Relaxed structures: LaHg

In LaHg, every Hg atom was replaced by Mg, Zn or Ag. Each began in the structure of LaHg, and the atoms and the lattice relaxed within its symmetry.

LaHg (Pm-3m), relaxed in revPBE+D3(BJ) (GPAW):
{"group": "Pm-3m", "cell": {"a": 3.854}, "sites": [["Hg", "1a", 0, 0, 0], ["La", "1b", 0.5, 0.5, 0.5]]}

LaZn (Pm-3m), relaxed in PBE (VASP):
{"group": "Pm-3m", "cell": {"a": 3.765}, "sites": [["La", "1b", 0.5, 0.5, 0.5], ["Zn", "1a", 0, 0, 0]]}

LaAg (Pm-3m), relaxed in revPBE+D3(BJ) (GPAW):
{"group": "Pm-3m", "cell": {"a": 3.751}, "sites": [["Ag", "1a", 0, 0, 0], ["La", "1b", 0.5, 0.5, 0.5]]}

LaAg (Pm-3m), held on the lattice of LaHg, relaxed in PBE (VASP):
{"group": "Pm-3m", "cell": {"a": 3.918}, "sites": [["Ag", "1a", 0, 0, 0], ["La", "1b", 0.5, 0.5, 0.5]]}

LaAg (Pm-3m), held on the lattice of LaHg, relaxed in r2SCAN (VASP):
{"group": "Pm-3m", "cell": {"a": 3.9}, "sites": [["Ag", "1a", 0, 0, 0], ["La", "1b", 0.5, 0.5, 0.5]]}
